Relaxed structures: SrAu3Sn2

Films of SrAu3Sn2 were cut with (001), (100) or (110) faces. Each has the bulk's composition, and bare surfaces. Indices refer to the conventional cell of the ordered crystal (C2/m). The in-plane lattice was held at the bulk's, and all atoms relaxed.

SrAu3Sn2 (C2/m), relaxed in PBEsol:
{"group": "C2/m", "cell": {"a": 17.058, "b": 4.786, "c": 6.786, "beta": 102.94}, "sites": [["Au", "4i", 0.067, 0, 0.6657], ["Au", "4i", 0.136, 0.5, 0.5025], ["Au", "4i", 0.1977, 0.5, 0.923], ["Sn", "4i", 0.0155, 0.5, 0.776], ["Sn", "4i", 0.2308, 0, 0.6783], ["Sr", "4i", 0.119, 0, 0.1618]]}

The (001) surface of SrAu3Sn2 (C2/m), 13.2 Å film, relaxed in r2SCAN:
24
Lattice="8.9032 -0.0283 0 -1.3134 4.6826 0 0 0 25.1981" pbc="T T F"
Au 3.612 3.539 6.612
Sr 6.455 4.336 7.1
Sn 4.607 1.292 7.726
Sn 0.341 2.621 7.654
Au 2.016 0.565 8.289
Au 6.888 1.932 9.223
Au 2.513 3.23 9.401
Au 0.021 0.006 10.331
Sn 4.928 3.908 10.473
Sn 0.266 2.6 11.05
Sr 3.239 0.909 11.51
Au 6.207 1.741 12.014
Au 4.315 3.736 13.184
Sr 7.283 4.568 13.688
Sn 1.353 2.905 14.149
Sn 5.594 1.569 14.725
Au 2.911 0.817 14.867
Au 8.009 2.246 15.797
Au 3.634 3.545 15.975
Au 0.916 0.257 16.909
Sn 1.278 2.884 17.544
Sn 5.915 4.185 17.473
Sr 4.067 1.141 18.098
Au 6.91 1.938 18.586

The (001) surface of SrAu3Sn2 (C2/m), 13.2 Å film, relaxed in PBEsol:
24
Lattice="8.8589 -0.0002 0 -1.2923 4.6074 0 0 0 25.1981" pbc="T T F"
Au 3.53 3.475 6.697
Sr 6.383 4.275 7.144
Sn 0.321 2.575 7.654
Sn 4.568 1.281 7.849
Au 1.976 0.554 8.359
Au 6.876 1.929 9.265
Au 2.483 3.181 9.422
Au 7.563 4.606 10.317
Sn 4.896 3.858 10.48
Sn 0.276 2.562 11.102
Sr 3.24 0.909 11.539
Au 6.223 1.745 12.026
Au 4.264 3.681 13.172
Sr 7.247 4.518 13.659
Sn 1.352 2.864 14.096
Sn 5.591 1.568 14.718
Au 2.923 0.82 14.881
Au 8.004 2.245 15.776
Au 3.611 3.498 15.933
Au 0.945 0.265 16.839
Sn 5.919 4.145 17.349
Sn 1.307 2.851 17.545
Sr 4.103 1.151 18.054
Au 6.957 1.951 18.501

The (100) surface of SrAu3Sn2 (C2/m), 8.3 Å film, relaxed in r2SCAN:
12
Lattice="4.8633 0 0 0 6.8643 0 0 0 20.799" pbc="T T F"
Sn 2.432 2.334 6.783
Au 0 3.453 7.215
Sr 0 6.64 7.896
Au 2.432 4.486 8.542
Au 2.432 1.465 9.496
Sn 0 2.893 9.975
Sn 2.432 5.9 10.824
Au 0 0.464 11.303
Au 0 4.307 12.257
Sr 2.432 2.154 12.903
Au 2.432 5.34 13.584
Sn 0 6.459 14.016

The (100) surface of SrAu3Sn2 (C2/m), 8.3 Å film, relaxed in PBEsol:
12
Lattice="4.7852 0 0 0 6.786 0 0 0 20.799" pbc="T T F"
Sn 2.393 2.192 6.799
Au 0 3.364 7.201
Sr 0 6.518 7.948
Au 2.393 4.339 8.552
Au 2.393 1.416 9.545
Sn 0 2.933 9.967
Sn 2.393 5.76 10.832
Au 0 0.491 11.254
Au 0 4.354 12.247
Sr 2.393 2.175 12.851
Au 2.393 5.33 13.598
Sn 0 6.501 14

The (110) surface of SrAu3Sn2 (C2/m), 9.2 Å film, relaxed in r2SCAN:
24
Lattice="6.8643 -0.02 0 -1.9547 8.686 0 0 0 21.5815" pbc="T T F"
Sn 1.132 4.58 6.675
Sr 4.16 6.65 6.852
Au 0.538 7.19 6.941
Au 5.624 3.763 7.608
Au 2.956 2.899 7.82
Sn 1.292 0.693 7.98
Sn 4.886 1.009 8.562
Au 2.074 7.042 9.291
Au -0.745 6.308 9.445
Sn 3.785 4.869 9.697
Sr 0.627 3.262 10.186
Au 2.28 0.312 10.574
Au 4.576 2.323 11.008
Sr 4.274 8.059 11.395
Sn 1.117 6.453 11.884
Au 5.647 5.013 12.136
Au 2.828 4.279 12.29
Sn 1.97 1.626 13.019
Sn 5.565 1.942 13.602
Au 1.946 8.422 13.761
Au -0.722 7.559 13.973
Au 4.364 4.131 14.641
Sr 0.741 4.671 14.729
Sn 3.769 6.741 14.906

The (110) surface of SrAu3Sn2 (C2/m), 9.2 Å film, relaxed in PBEsol:
24
Lattice="6.786 -0.0005 0 -1.9078 8.651 0 0 0 21.5815" pbc="T T F"
Sn 1.103 4.667 6.864
Sr 4.178 6.584 6.886
Au 0.515 7.284 6.954
Au 5.543 3.726 7.714
Au 2.894 2.9 7.867
Sn 1.193 0.737 8.052
Sn 4.779 0.994 8.561
Au 2.079 6.982 9.239
Au -0.669 6.242 9.44
Sn 3.766 4.853 9.748
Sr 0.623 3.241 10.262
Au 2.322 0.32 10.572
Au 4.464 2.326 11.01
Sr 4.255 8.056 11.32
Sn 1.112 6.444 11.834
Au 5.547 5.055 12.142
Au 2.798 4.315 12.342
Sn 2.007 1.652 13.02
Sn 5.592 1.909 13.53
Au 1.984 8.397 13.714
Au -0.665 7.57 13.867
Au 4.363 4.013 14.628
Sr 0.7 4.713 14.695
Sn 3.775 6.63 14.717
